Relaxed structures: Zr3GeO8

The amount of V in Zr3GeO8 was varied, by putting it in place of one Zr atom (4-fold site) in cells of 48 and 24 atoms. In each cell the atoms and the lattice relaxed.

V substituting for Zr (4-fold site) in Zr3GeO8 (I-42m), 8.33% V, spin-polarized, relaxed in PBE (VASP):
{"group": "I-4", "cell": {"a": 7.105, "c": 21.202}, "sites": [["Ge", "8g", 0.2471, 0.2513, 0.3744], ["O", "8g", 0.0316, 0.234, 0.3296], ["O", "8g", 0.0339, 0.7378, 0.0809], ["O", "8g", 0.0353, 0.7431, 0.582], ["O", "8g", 0.0353, 0.2239, 0.8329], ["O", "8g", 0.0475, 0.2723, 0.7091], ["O", "8g", 0.0537, 0.7519, 0.9555], ["O", "8g", 0.0544, 0.7531, 0.455], ["O", "8g", 0.0563, 0.2553, 0.205], ["V", "2d", 0, 0.5, 0.75], ["Zr", "2a", 0, 0, 0], ["Zr", "2b", 0, 0, 0.5], ["Zr", "2c", 0, 0.5, 0.25], ["Zr", "4e", 0, 0, 0.2477], ["Zr", "4f", 0, 0.5, 0.0011], ["Zr", "8g", 0.2445, 0.7482, 0.8746]]}

V substituting for Zr (4-fold site) in Zr3GeO8 (I-42m), 16.7% V, spin-polarized, relaxed in PBE (VASP):
24
Lattice="-2.4885 2.4605 -5.3113 2.4885 -2.4605 -5.3113 -5.0722 -5.0166 0" pbc="T T T"
O -3.889 -4.037 -9.732
O -1.226 -1 -9.654
Zr -2.512 -0.024 -7.897
O -4.193 -3.874 -7.113
O -0.93 -1.018 -7.006
O -3.552 -6.281 -6.242
O -1.568 -3.705 -6.242
O -3.404 -1.259 -6.167
O -1.62 1.211 -6.167
Zr -5.072 -4.947 -5.338
Ge -2.492 -2.505 -5.278
Ge 2.445 -2.464 -5.278
Zr -5.025 -0.117 -5.338
O -3.72 -3.488 -4.421
O -1.31 -1.509 -4.343
O -4.05 -0.99 -3.595
O -0.975 0.942 -3.595
O -3.967 -5.919 -3.538
O -1.153 -4.066 -3.538
V -2.56 -4.993 -2.816
Zr -5.048 -2.532 -2.657
Zr -2.512 -0.024 -2.707
O -3.415 -3.651 -1.802
O -1.606 -1.491 -1.695
